Relaxed structures: Pt3Ni4Ge4

In Pt3Ni4Ge4, every Ni atom was replaced by Co or Pd. Each began in the structure of Pt3Ni4Ge4, and the atoms and the lattice relaxed within its symmetry.

Pt3Co4Ge4 (P3m1), spin-polarized, relaxed in PBEsol (VASP):
{"group": "P3m1", "cell": {"a": 3.986, "c": 10.87}, "sites": [["Co", "1a", 0, 0, 0.1387], ["Co", "1a", 0, 0, 0.621], ["Co", "1b", "1/3", "2/3", 0.2393], ["Co", "1c", "2/3", "1/3", 0.4919], ["Ge", "1b", "1/3", "2/3", 0.0183], ["Ge", "1b", "1/3", "2/3", 0.4987], ["Ge", "1c", "2/3", "1/3", 0.2348], ["Ge", "1c", "2/3", "1/3", 0.7044], ["Pt", "1a", 0, 0, 0.3712], ["Pt", "1a", 0, 0, 0.9132], ["Pt", "1b", "1/3", "2/3", 0.7686]]}

Pt3Pd4Ge4 (P3m1), unstable to distortion according to a learned potential, relaxed in PBEsol (VASP):
{"group": "P3m1", "cell": {"a": 4.018, "c": 12.738}, "sites": [["Ge", "1b", "1/3", "2/3", 0.4595], ["Ge", "1b", "1/3", "2/3", 0.987], ["Ge", "1c", "2/3", "1/3", 0.1964], ["Ge", "1c", "2/3", "1/3", 0.7237], ["Pd", "1a", 0, 0, 0.1245], ["Pd", "1a", 0, 0, 0.6448], ["Pd", "1b", "1/3", "2/3", 0.2605], ["Pd", "1c", "2/3", "1/3", 0.5229], ["Pt", "1a", 0, 0, 0.3867], ["Pt", "1a", 0, 0, 0.9111], ["Pt", "1b", "1/3", "2/3", 0.7829]]}

Pt3Pd4Ge4 (P3m1), held on the lattice of Pt3Ni4Ge4, relaxed in r2SCAN (VASP):
{"group": "P3m1", "cell": {"a": 3.956, "c": 11.504}, "sites": [["Ge", "1b", "1/3", "2/3", 0.4699], ["Ge", "1b", "1/3", "2/3", 0.9955], ["Ge", "1c", "2/3", "1/3", 0.2006], ["Ge", "1c", "2/3", "1/3", 0.7347], ["Pd", "1a", 0, 0, 0.1249], ["Pd", "1a", 0, 0, 0.6396], ["Pd", "1b", "1/3", "2/3", 0.2559], ["Pd", "1c", "2/3", "1/3", 0.5189], ["Pt", "1a", 0, 0, 0.3809], ["Pt", "1a", 0, 0, 0.9036], ["Pt", "1b", "1/3", "2/3", 0.7755]]}

Pt3Pd4Ge4 (P3m1), held on the lattice of Pt3Ni4Ge4, relaxed in PBEsol (VASP):
{"group": "P3m1", "cell": {"a": 3.972, "c": 11.192}, "sites": [["Ge", "1b", "1/3", "2/3", 0.4771], ["Ge", "1b", "1/3", "2/3", 0.9963], ["Ge", "1c", "2/3", "1/3", 0.2038], ["Ge", "1c", "2/3", "1/3", 0.7422], ["Pd", "1a", 0, 0, 0.1245], ["Pd", "1a", 0, 0, 0.637], ["Pd", "1b", "1/3", "2/3", 0.2553], ["Pd", "1c", "2/3", "1/3", 0.5171], ["Pt", "1a", 0, 0, 0.3797], ["Pt", "1a", 0, 0, 0.8988], ["Pt", "1b", "1/3", "2/3", 0.7682]]}
